Relaxed structures: VPdS2

One point defect at a time was put into VPdS2: V vacancy; Pd vacancy. The perfect cell has 36 atoms. Its lattice was held, and the atoms relaxed.

A neutral V vacancy in VPdS2 (P-6m2), 36-atom cell, relaxed in r2SCAN:
{"group": "R3m", "cell": {"a": 9.391, "c": 22.524}, "sites": [["Pd", "9b", 0.2046, 0.4092, 0.7769], ["Pd", "9b", 0.2092, 0.4184, 0.446], ["Pd", "9b", 0.222, 0.111, 0.4438], ["S", "9b", 0.2194, 0.4389, 0.8792], ["S", "9b", 0.22, 0.11, 0.5458], ["S", "9b", 0.2201, 0.4401, 0.6763], ["S", "9b", 0.221, 0.4419, 0.547], ["S", "9b", 0.2218, 0.4437, 0.3438], ["S", "9b", 0.2219, 0.4438, 0.0082], ["V", "3a", 0, 0, 0.2756], ["V", "3a", 0, 0, 0.6121], ["V", "18c", 0.0046, 0.3377, 0.2778]]}

A neutral V vacancy in VPdS2 (P-6m2), 36-atom cell, relaxed in PBEsol:
{"group": "R3m", "cell": {"a": 9.182, "c": 22.47}, "sites": [["Pd", "9b", 0.2104, 0.4209, 0.1098], ["Pd", "9b", 0.2141, 0.4281, 0.7795], ["Pd", "9b", 0.2217, 0.1108, 0.7774], ["S", "9b", 0.2202, 0.1101, 0.2136], ["S", "9b", 0.2205, 0.441, 0.2115], ["S", "9b", 0.2207, 0.1103, 0.8785], ["S", "9b", 0.2209, 0.1105, 0.3426], ["S", "9b", 0.222, 0.444, 0.6779], ["S", "9b", 0.2222, 0.4444, 0.3427], ["V", "3a", 0, 0, 0.6096], ["V", "3a", 0, 0, 0.9452], ["V", "18c", 0.0031, 0.335, 0.6111]]}

A neutral Pd vacancy in VPdS2 (P-6m2), 36-atom cell, relaxed in r2SCAN:
{"group": "R3m", "cell": {"a": 9.391, "c": 22.524}, "sites": [["Pd", "3a", 0, 0, 0.6667], ["Pd", "3a", 0, 0, 0.9995], ["Pd", "18c", 0.0162, 0.3393, 0.6667], ["S", "3a", 0, 0, 0.1015], ["S", "3a", 0, 0, 0.235], ["S", "3a", 0, 0, 0.433], ["S", "3a", 0, 0, 0.5645], ["S", "3a", 0, 0, 0.7686], ["S", "3a", 0, 0, 0.8976], ["S", "18c", 0.0005, 0.335, 0.2316], ["S", "18c", 0.0022, 0.3355, 0.7684], ["V", "9b", 0.1084, 0.2168, 0.1678], ["V", "9b", 0.1096, 0.5548, 0.5], ["V", "9b", 0.1103, 0.2206, 0.4989]]}

A neutral Pd vacancy in VPdS2 (P-6m2), 36-atom cell, relaxed in PBEsol:
{"group": "R3m", "cell": {"a": 9.182, "c": 22.47}, "sites": [["Pd", "3a", 0, 0, 0.6668], ["Pd", "3a", 0, 0, 0.9996], ["Pd", "18c", 0.0128, 0.3369, 0.6667], ["S", "3a", 0, 0, 0.1008], ["S", "3a", 0, 0, 0.2352], ["S", "3a", 0, 0, 0.4322], ["S", "3a", 0, 0, 0.5655], ["S", "3a", 0, 0, 0.7679], ["S", "3a", 0, 0, 0.8985], ["S", "18c", 0, 0.332, 0.101], ["S", "18c", 0.0007, 0.3326, 0.5657], ["V", "9b", 0.1091, 0.2183, 0.1674], ["V", "9b", 0.1101, 0.555, 0.5], ["V", "9b", 0.1102, 0.2205, 0.4992]]}
